Relaxed structures: CaGeO3

Films of CaGeO3 with (100) faces were cut to different thicknesses. Each has the bulk's composition, and bare surfaces. The in-plane lattice was held at the bulk's, and all atoms relaxed.

CaGeO3 (Pnma), relaxed in r2SCAN+rVV10:
{"group": "Pnma", "cell": {"a": 5.271, "b": 7.431, "c": 5.249}, "sites": [["Ca", "4c", 0.0348, 0.25, 0.4931], ["Ge", "4a", 0, 0, 0], ["O", "4c", 0.0113, 0.75, 0.0676], ["O", "8d", 0.2144, 0.5351, 0.7135]]}

The (100) surface of CaGeO3 (Pnma), 5.3 Å film, relaxed in r2SCAN:
20
Lattice="7.4485 0 0 0 5.2611 0 0 0 17.8981" pbc="T T F"
O 3.813 3.997 6.683
O 7.36 3.997 6.683
Ca 1.862 5.055 7.113
Ca 5.586 0.099 7.35
O 5.586 2.437 7.904
Ge 3.767 2.843 7.993
Ge 7.406 2.843 7.993
O 1.862 2.978 8.13
O 0.202 1.028 8.237
O 3.522 1.028 8.237
O 3.926 3.659 9.661
O 7.247 3.659 9.661
O 5.586 0.348 9.768
Ge 0.042 0.212 9.905
Ge 3.682 0.212 9.905
O 1.862 5.068 9.994
Ca 1.862 2.729 10.548
Ca 5.586 2.425 10.785
O 0.089 1.366 11.215
O 3.635 1.366 11.215

The (100) surface of CaGeO3 (Pnma), 5.3 Å film, relaxed in PBEsol:
20
Lattice="7.4537 0 0 0 5.2596 0 0 0 17.8981" pbc="T T F"
O 3.822 4.015 6.68
O 7.359 4.015 6.68
Ca 1.863 5.042 7.102
Ca 5.59 0.101 7.373
O 5.59 2.399 7.868
Ge 3.774 2.844 7.986
Ge 7.407 2.844 7.986
O 1.863 2.998 8.127
O 0.222 1.02 8.231
O 3.505 1.02 8.231
O 3.948 3.65 9.667
O 7.232 3.65 9.667
O 5.59 0.368 9.771
Ge 0.047 0.214 9.912
Ge 3.68 0.214 9.912
O 1.863 5.028 10.03
Ca 1.863 2.73 10.525
Ca 5.59 2.412 10.796
O 0.095 1.385 11.218
O 3.632 1.385 11.218

The (100) surface of CaGeO3 (Pnma), 5.3 Å film, relaxed in r2SCAN+rVV10:
20
Lattice="7.431 0 0 0 5.2487 0 0 0 17.8981" pbc="T T F"
O 3.805 3.987 6.681
O 7.342 3.987 6.681
Ca 1.858 5.048 7.108
Ca 5.573 0.098 7.352
O 5.573 2.429 7.903
Ge 3.757 2.836 7.993
Ge 7.389 2.836 7.993
O 1.858 2.974 8.133
O 0.205 1.024 8.238
O 3.511 1.024 8.238
O 3.92 3.648 9.66
O 7.226 3.648 9.66
O 5.573 0.35 9.766
Ge 0.042 0.212 9.905
Ge 3.674 0.212 9.905
O 1.858 5.053 9.995
Ca 1.858 2.722 10.546
Ca 5.573 2.424 10.79
O 0.089 1.363 11.217
O 3.626 1.363 11.217

The (100) surface of CaGeO3 (Pnma), 5.3 Å film, relaxed in HSE06:
20
Lattice="7.4408 0 0 0 5.2548 0 0 0 17.8981" pbc="T T F"
O 3.805 3.99 6.685
O 7.356 3.99 6.685
Ca 1.86 5.044 7.112
Ca 5.581 0.098 7.344
O 5.581 2.437 7.893
Ge 3.763 2.84 7.996
Ge 7.399 2.84 7.996
O 1.86 2.974 8.134
O 0.201 1.03 8.24
O 3.519 1.03 8.24
O 3.922 3.658 9.658
O 7.239 3.658 9.658
O 5.581 0.346 9.764
Ge 0.042 0.213 9.902
Ge 3.678 0.213 9.902
O 1.86 5.064 10.005
Ca 1.86 2.725 10.554
Ca 5.581 2.417 10.786
O 0.085 1.362 11.213
O 3.635 1.362 11.213

The (100) surface of CaGeO3 (Pnma), 8.0 Å film, relaxed in r2SCAN:
30
Lattice="7.4485 0 0 0 5.2611 0 0 0 20.5504" pbc="T T F"
O 3.864 4.035 6.614
O 7.309 4.035 6.614
Ca 1.862 5.077 7.159
O 5.586 2.189 7.667
O 1.862 2.798 7.659
Ca 5.586 5.166 7.665
Ge 3.787 2.719 7.763
Ge 7.386 2.719 7.763
O 0.256 1.028 8.572
O 3.468 1.028 8.572
O 3.944 3.683 9.324
O 7.228 3.683 9.324
Ca 1.862 2.583 10.003
O 5.586 0.326 10.181
Ge 0 0 10.275
Ge 3.724 0 10.275
O 1.862 4.935 10.369
Ca 5.586 2.678 10.547
O 0.22 1.578 11.227
O 3.504 1.578 11.227
O 3.981 4.233 11.978
O 7.192 4.233 11.978
Ge 0.063 2.542 12.787
Ge 3.661 2.542 12.787
Ca 1.862 0.095 12.885
O 5.586 2.463 12.892
O 1.862 3.072 12.883
Ca 5.586 0.185 13.391
O 0.139 1.226 13.937
O 3.585 1.226 13.937

The (100) surface of CaGeO3 (Pnma), 8.0 Å film, relaxed in PBEsol:
30
Lattice="7.4537 0 0 0 5.2596 0 0 0 20.5504" pbc="T T F"
O 3.87 4.064 6.616
O 7.31 4.064 6.616
Ca 1.863 5.072 7.156
O 5.59 2.149 7.603
O 1.863 2.805 7.622
Ge 3.802 2.719 7.744
Ge 7.379 2.719 7.744
Ca 5.59 5.158 7.69
O 0.275 1.027 8.57
O 3.452 1.027 8.57
O 3.982 3.67 9.324
O 7.199 3.67 9.324
Ca 1.863 2.564 9.952
O 5.59 0.369 10.187
Ge 0 0 10.275
Ge 3.727 0 10.275
O 1.863 4.89 10.364
Ca 5.59 2.695 10.599
O 0.255 1.589 11.226
O 3.472 1.589 11.226
O 4.002 4.233 11.98
O 7.179 4.233 11.98
Ge 0.075 2.54 12.807
Ge 3.652 2.54 12.807
Ca 1.863 0.101 12.861
O 5.59 2.455 12.928
O 1.863 3.111 12.948
Ca 5.59 0.187 13.394
O 0.144 1.196 13.935
O 3.583 1.196 13.935

The (100) surface of CaGeO3 (Pnma), 8.0 Å film, relaxed in r2SCAN+rVV10:
30
Lattice="7.431 0 0 0 5.2487 0 0 0 20.5504" pbc="T T F"
O 3.856 4.029 6.619
O 7.291 4.029 6.619
Ca 1.858 5.071 7.167
O 5.573 2.179 7.671
O 1.858 2.785 7.656
Ca 5.573 5.149 7.68
Ge 3.778 2.711 7.764
Ge 7.368 2.711 7.764
O 0.258 1.024 8.58
O 3.457 1.024 8.58
O 3.937 3.673 9.323
O 7.21 3.673 9.323
Ca 1.858 2.575 10.001
O 5.573 0.328 10.182
Ge 0 0 10.275
Ge 3.716 0 10.275
O 1.858 4.92 10.368
Ca 5.573 2.674 10.55
O 0.221 1.576 11.228
O 3.494 1.576 11.228
O 3.974 4.224 11.97
O 7.173 4.224 11.97
Ge 0.063 2.538 12.786
Ge 3.653 2.538 12.786
Ca 1.858 0.1 12.87
O 5.573 2.464 12.895
O 1.858 3.069 12.879
Ca 5.573 0.178 13.383
O 0.14 1.219 13.932
O 3.575 1.219 13.932

The (100) surface of CaGeO3 (Pnma), 8.0 Å film, relaxed in HSE06:
30
Lattice="7.4408 0 0 0 5.2548 0 0 0 20.5504" pbc="T T F"
O 3.852 4.014 6.616
O 7.309 4.014 6.616
Ca 1.86 5.056 7.164
Ca 5.581 5.162 7.635
O 5.581 2.195 7.665
O 1.86 2.787 7.682
Ge 3.781 2.712 7.775
Ge 7.38 2.712 7.775
O 0.244 1.023 8.566
O 3.477 1.023 8.566
O 3.933 3.679 9.329
O 7.228 3.679 9.329
Ca 1.86 2.589 10.017
O 5.581 0.314 10.179
Ge 0 0 10.275
Ge 3.72 0 10.275
O 1.86 4.941 10.371
Ca 5.581 2.666 10.533
O 0.213 1.576 11.221
O 3.508 1.576 11.221
O 3.964 4.231 11.984
O 7.197 4.231 11.984
Ge 0.061 2.543 12.775
Ge 3.66 2.543 12.775
Ca 1.86 0.093 12.916
O 5.581 2.467 12.869
O 1.86 3.06 12.885
Ca 5.581 0.199 13.386
O 0.131 1.24 13.935
O 3.589 1.24 13.935

The (100) surface of CaGeO3 (Pnma), 10.6 Å film, relaxed in r2SCAN:
40
Lattice="7.4485 0 0 0 5.2611 0 0 0 23.2027" pbc="T T F"
O 3.843 4.078 6.602
O 7.33 4.078 6.602
Ca 1.862 5.114 7.189
O 5.586 2.222 7.605
Ca 5.586 5.201 7.612
O 1.862 2.834 7.711
Ge 3.79 2.77 7.765
Ge 7.383 2.77 7.765
O 0.234 1.073 8.576
O 3.49 1.073 8.576
O 3.985 3.726 9.306
O 7.188 3.726 9.306
Ca 1.862 2.63 10.091
Ge 3.738 0.072 10.221
Ge 7.435 0.072 10.221
O 5.586 0.387 10.203
O 1.862 4.967 10.272
Ca 5.586 2.697 10.599
O 0.236 1.56 11.333
O 3.488 1.56 11.333
O 3.961 4.19 11.87
O 7.212 4.19 11.87
Ca 1.862 0.067 12.604
O 5.586 2.337 12.931
Ge 0.014 2.703 12.981
Ge 3.711 2.703 12.981
O 1.862 3.018 13
Ca 5.586 0 13.111
O 0.261 1.095 13.896
O 3.464 1.095 13.896
O 3.959 3.703 14.626
O 7.214 3.703 14.626
Ge 0.066 0.14 15.437
Ge 3.658 0.14 15.437
O 5.586 0.203 15.492
Ca 1.862 2.571 15.591
O 1.862 4.853 15.598
Ca 5.586 2.483 16.014
O 0.119 1.448 16.6
O 3.606 1.448 16.6

The (100) surface of CaGeO3 (Pnma), 10.6 Å film, relaxed in PBEsol:
40
Lattice="7.4537 0 0 0 5.2596 0 0 0 23.2027" pbc="T T F"
O 3.855 4.11 6.602
O 7.326 4.11 6.602
Ca 1.863 5.111 7.178
O 5.59 2.19 7.556
Ca 5.59 5.2 7.637
O 1.863 2.844 7.66
Ge 3.802 2.773 7.742
Ge 7.378 2.773 7.742
O 0.263 1.073 8.57
O 3.464 1.073 8.57
O 4.007 3.707 9.309
O 7.174 3.707 9.309
Ca 1.863 2.599 10.026
Ge 3.744 0.067 10.223
Ge 7.437 0.067 10.223
O 5.59 0.423 10.166
O 1.863 4.926 10.271
Ca 5.59 2.699 10.622
O 0.266 1.573 11.328
O 3.461 1.573 11.328
O 3.992 4.203 11.874
O 7.188 4.203 11.874
Ca 1.863 0.069 12.581
O 5.59 2.296 12.931
Ge 0.017 2.697 12.979
Ge 3.71 2.697 12.979
O 1.863 3.053 13.036
Ca 5.59 5.229 13.177
O 0.28 1.077 13.893
O 3.447 1.077 13.893
O 3.99 3.703 14.632
O 7.191 3.703 14.632
Ge 0.075 0.143 15.46
Ge 3.652 0.143 15.46
O 5.59 0.214 15.543
Ca 1.863 2.57 15.566
O 1.863 4.82 15.647
Ca 5.59 2.481 16.025
O 0.128 1.48 16.6
O 3.599 1.48 16.6

The (100) surface of CaGeO3 (Pnma), 10.6 Å film, relaxed in r2SCAN+rVV10:
40
Lattice="7.431 0 0 0 5.2487 0 0 0 23.2027" pbc="T T F"
O 3.835 4.074 6.611
O 7.311 4.074 6.611
Ca 1.858 5.109 7.201
O 5.573 2.215 7.615
Ca 5.573 5.186 7.632
O 1.858 2.821 7.71
Ge 3.78 2.763 7.769
Ge 7.366 2.763 7.769
O 0.236 1.071 8.588
O 3.48 1.071 8.588
O 3.974 3.716 9.31
O 7.173 3.716 9.31
Ca 1.858 2.621 10.093
Ge 3.729 0.07 10.229
Ge 7.418 0.07 10.229
O 5.573 0.384 10.209
O 1.858 4.954 10.278
Ca 5.573 2.69 10.596
O 0.236 1.56 11.337
O 3.479 1.56 11.337
O 3.952 4.184 11.866
O 7.195 4.184 11.866
Ca 1.858 0.066 12.607
O 5.573 2.33 12.924
Ge 0.013 2.694 12.973
Ge 3.702 2.694 12.973
O 1.858 3.009 12.994
Ca 5.573 5.245 13.11
O 0.258 1.091 13.893
O 3.457 1.091 13.893
O 3.951 3.695 14.615
O 7.196 3.695 14.615
Ge 0.065 0.139 15.434
Ge 3.651 0.139 15.434
O 5.573 0.197 15.493
Ca 1.858 2.562 15.57
O 1.858 4.84 15.588
Ca 5.573 2.485 16.002
O 0.12 1.45 16.591
O 3.596 1.45 16.591
